Relaxed structures: InGa2AlSb4

In InGa2AlSb4, a fraction x of the Sb atoms was replaced by As. Every composition used one cell of 8 atoms with 4 of these sites, and the atoms and the lattice relaxed.

InGa2AlSb4 (Amm2), relaxed in PBEsol+D3(BJ) (GPAW):
{"group": "Amm2", "cell": {"a": 4.352, "b": 8.69, "c": 12.306}, "sites": [["Al", "2a", 0, 0, 0.5008], ["Ga", "4e", 0.5, 0.2491, 0.7501], ["In", "2a", 0, 0, 0.999], ["Sb", "2b", 0.5, 0, 0.1334], ["Sb", "2b", 0.5, 0, 0.6256], ["Sb", "4d", 0, 0.2418, 0.3705]]}

InGa2AlSb4 (Amm2), relaxed in r2SCAN-L (VASP):
{"group": "Amm2", "cell": {"a": 4.431, "b": 8.847, "c": 12.512}, "sites": [["Al", "2a", 0, 0, 0.5003], ["Ga", "4e", 0.5, 0.2494, 0.7503], ["In", "2a", 0, 0, 0.9993], ["Sb", "2b", 0.5, 0, 0.1338], ["Sb", "2b", 0.5, 0, 0.6249], ["Sb", "4d", 0, 0.2413, 0.3705]]}

InGa2AlSb4 (Amm2), relaxed in LDA (SIESTA):
{"group": "Amm2", "cell": {"a": 4.383, "b": 8.754, "c": 12.396}, "sites": [["Al", "2a", 0, 0, 0.5007], ["Ga", "4e", 0.5, 0.2493, 0.7501], ["In", "2a", 0, 0, 0.9991], ["Sb", "2b", 0.5, 0, 0.1335], ["Sb", "2b", 0.5, 0, 0.6256], ["Sb", "4d", 0, 0.2419, 0.3704]]}

InGa2AlSb3As (Amm2), relaxed in PBEsol (our DFT code):
{"group": "Amm2", "cell": {"a": 4.336, "b": 8.626, "c": 12.246}, "sites": [["Al", "2a", 0, 0, 0.5003], ["As", "2b", 0.5, 0, 0.1336], ["Ga", "4e", 0.5, 0.2404, 0.246], ["In", "2a", 0, 0, 0.0089], ["Sb", "2b", 0.5, 0, 0.6258], ["Sb", "4d", 0, 0.2426, 0.3698]]}

InGa2AlSb3As (Amm2), relaxed in r2SCAN-L (VASP):
{"group": "Amm2", "cell": {"a": 4.351, "b": 8.666, "c": 12.299}, "sites": [["Al", "2a", 0, 0, 0.4999], ["As", "2b", 0.5, 0, 0.1341], ["Ga", "4e", 0.5, 0.2406, 0.2459], ["In", "2a", 0, 0, 0.009], ["Sb", "2b", 0.5, 0, 0.6249], ["Sb", "4d", 0, 0.242, 0.3701]]}

InGa2AlSb3As (Amm2), relaxed in HSE06 (VASP):
{"group": "Amm2", "cell": {"a": 4.344, "b": 8.657, "c": 12.301}, "sites": [["Al", "2a", 0, 0, 0.5001], ["As", "2b", 0.5, 0, 0.1333], ["Ga", "4e", 0.5, 0.2402, 0.246], ["In", "2a", 0, 0, 0.0087], ["Sb", "2b", 0.5, 0, 0.6254], ["Sb", "4d", 0, 0.2424, 0.3703]]}

InGa2AlSb2As2 (Amm2), relaxed in PBEsol (our DFT code):
{"group": "Amm2", "cell": {"a": 4.251, "b": 8.459, "c": 12.034}, "sites": [["Al", "2a", 0, 0, 0.5103], ["As", "2b", 0.5, 0, 0.1338], ["As", "2b", 0.5, 0, 0.6248], ["Ga", "4e", 0.5, 0.2495, 0.7418], ["In", "2a", 0, 0, 0.0081], ["Sb", "4d", 0, 0.2409, 0.3697]]}

InGa2AlSb2As2 (Amm2), relaxed in PBEsol+D3(BJ) (GPAW):
{"group": "Amm2", "cell": {"a": 4.208, "b": 8.383, "c": 11.897}, "sites": [["Al", "2a", 0, 0, 0.5098], ["As", "2b", 0.5, 0, 0.1337], ["As", "2b", 0.5, 0, 0.6241], ["Ga", "4e", 0.5, 0.2488, 0.7421], ["In", "2a", 0, 0, 0.008], ["Sb", "4d", 0, 0.2413, 0.3701]]}

InGa2AlSb2As2 (Amm2), relaxed in r2SCAN-L (VASP):
{"group": "Amm2", "cell": {"a": 4.261, "b": 8.506, "c": 12.07}, "sites": [["Al", "2a", 0, 0, 0.5102], ["As", "2b", 0.5, 0, 0.1338], ["As", "2b", 0.5, 0, 0.6243], ["Ga", "4e", 0.5, 0.25, 0.2421], ["In", "2a", 0, 0, 0.0073], ["Sb", "4d", 0, 0.2402, 0.3701]]}

InGa2AlSb2As2 (Amm2), relaxed in HSE06 (VASP):
{"group": "Amm2", "cell": {"a": 4.258, "b": 8.487, "c": 12.07}, "sites": [["Al", "2a", 0, 0, 0.5094], ["As", "2b", 0.5, 0, 0.1337], ["As", "2b", 0.5, 0, 0.6242], ["Ga", "4e", 0.5, 0.2497, 0.742], ["In", "2a", 0, 0, 0.0082], ["Sb", "4d", 0, 0.2415, 0.3702]]}

InGa2AlSb2As2 (Amm2), relaxed in LDA (SIESTA):
{"group": "Amm2", "cell": {"a": 4.236, "b": 8.428, "c": 11.978}, "sites": [["Al", "2a", 0, 0, 0.5103], ["As", "2b", 0.5, 0, 0.1334], ["As", "2b", 0.5, 0, 0.6247], ["Ga", "4e", 0.5, 0.2495, 0.7421], ["In", "2a", 0, 0, 0.0075], ["Sb", "4d", 0, 0.2408, 0.3699]]}

InGa2AlSbAs3 (Amm2), relaxed in PBEsol (our DFT code):
{"group": "Amm2", "cell": {"a": 4.149, "b": 8.345, "c": 11.807}, "sites": [["Al", "2a", 0, 0, 0.5022], ["As", "2b", 0.5, 0, 0.6266], ["As", "4d", 0, 0.2381, 0.3705], ["Ga", "4e", 0.5, 0.241, 0.7542], ["In", "2a", 0, 0, 0.9874], ["Sb", "2b", 0.5, 0, 0.1344]]}

InGa2AlSbAs3 (Amm2), relaxed in r2SCAN-L (VASP):
{"group": "Amm2", "cell": {"a": 4.162, "b": 8.384, "c": 11.856}, "sites": [["Al", "2a", 0, 0, 0.5014], ["As", "2b", 0.5, 0, 0.6259], ["As", "4d", 0, 0.2377, 0.3711], ["Ga", "4e", 0.5, 0.2416, 0.7541], ["In", "2a", 0, 0, 0.9877], ["Sb", "2b", 0.5, 0, 0.1346]]}

InGa2AlSbAs3 (Amm2), relaxed in HSE06 (VASP):
{"group": "Amm2", "cell": {"a": 4.158, "b": 8.367, "c": 11.832}, "sites": [["Al", "2a", 0, 0, 0.5017], ["As", "2b", 0.5, 0, 0.6264], ["As", "4d", 0, 0.2387, 0.371], ["Ga", "4e", 0.5, 0.2418, 0.754], ["In", "2a", 0, 0, 0.9881], ["Sb", "2b", 0.5, 0, 0.1338]]}

InGa2AlAs4 (Amm2), relaxed in PBEsol+D3(BJ) (GPAW):
{"group": "Amm2", "cell": {"a": 4.053, "b": 8.098, "c": 11.472}, "sites": [["Al", "2a", 0, 0, 0.5008], ["As", "2b", 0.5, 0, 0.1341], ["As", "2b", 0.5, 0, 0.6246], ["As", "4d", 0, 0.2398, 0.3707], ["Ga", "4e", 0.5, 0.2492, 0.7502], ["In", "2a", 0, 0, 0.9988]]}

InGa2AlAs4 (Amm2), relaxed in r2SCAN-L (VASP):
{"group": "Amm2", "cell": {"a": 4.094, "b": 8.198, "c": 11.608}, "sites": [["Al", "2a", 0, 0, 0.5004], ["As", "2b", 0.5, 0, 0.135], ["As", "2b", 0.5, 0, 0.6245], ["As", "4d", 0, 0.2389, 0.3706], ["Ga", "4e", 0.5, 0.2499, 0.2501], ["In", "2a", 0, 0, 0.9988]]}

InGa2AlAs4 (Amm2), relaxed in LDA (SIESTA):
{"group": "Amm2", "cell": {"a": 4.068, "b": 8.128, "c": 11.52}, "sites": [["Al", "2a", 0, 0, 0.5007], ["As", "2b", 0.5, 0, 0.1347], ["As", "2b", 0.5, 0, 0.6249], ["As", "4d", 0, 0.2397, 0.3703], ["Ga", "4e", 0.5, 0.2494, 0.7502], ["In", "2a", 0, 0, 0.9988]]}
